Computed properties of Pt3Cu5 (P4mm)

Pt3Cu5 was built from Ni3Cu5 (P4mm; itself made from Cu by substitution) by replacing Ni by Pt.

How was it computed?
GPAW relaxed the cell in PBEsol, with GPAW's PBE PAW data sets, plane waves to 650 eV, Gaussian smearing of 0.1 eV. That geometry also served for the hybrid HSE06 (VASP). A copy was also relaxed with the machine-learned potential SevenNet-l3i5.

Computing times, on virtual CPUs of a shared Intel Xeon server
Method | k-points | One run
PBEsol (GPAW) | 11×11×5 | 1.8 min on 4 CPUs
r2SCAN (VASP) | 11×11×5 | not given
MS-PBEl (VASP) | 11×11×5 | not given
HSE06 (VASP) | 10×10×4 | not given
SevenNet-l3i5 | n/a | under 1 s on 1 CPU
One run is the wall time to compute the 8-atom cell from scratch, at fixed geometry with those k-points, plus any analysis of its bands, orbitals and charges, which differs between methods. HSE06 (VASP) takes its exact exchange from every second k-point along each axis.

HSE06 tends to make a metal's bands too wide and its moments too large, so a GGA is often nearer to measurement. The density of states is a broadened average over interpolated bands, and can be 20% or more from the value at the Fermi level itself.

Where are the atoms?
The crystal is tetragonal (P4mm). Its primitive cell in JSON:
{"lattice_angstrom": [[2.6896, 0.0, 2.6896], [2.6896, 0.0, -2.6896], [0.0, 7.1253, 0.0]], "species": ["Pt", "Pt", "Pt", "Cu", "Cu", "Cu", "Cu", "Cu"], "fractional": [[0.0, 0.5, 0.9894], [0.0, 0.0, 0.2692], [0.5, 0.0, 0.9894], [0.0, 0.0, 0.7342], [0.5, 0.0, 0.5095], [0.0, 0.5, 0.5095], [0.5, 0.5, 0.2622], [0.5, 0.5, 0.7367]]}

What is known of its stability?
At 0 K, SevenNet-l3i5 finds no imaginary vibration in a supercell of 32 atoms.

What does the calculation predict?
Formation energy (eV/atom): PBEsol gives −0.077, SevenNet-l3i5 gives −0.125
Volume per atom (Å³): PBEsol gives 12.89, SevenNet-l3i5 gives 13.36
Bulk modulus (GPa): SevenNet-l3i5 gives 190
Density of states at E_F (states/eV per atom): PBEsol gives 0.56, HSE06 gives 0.32

It has no band gap in PBEsol, and the states at the Fermi level are mainly Pt d and Cu d. It has none in HSE06 either.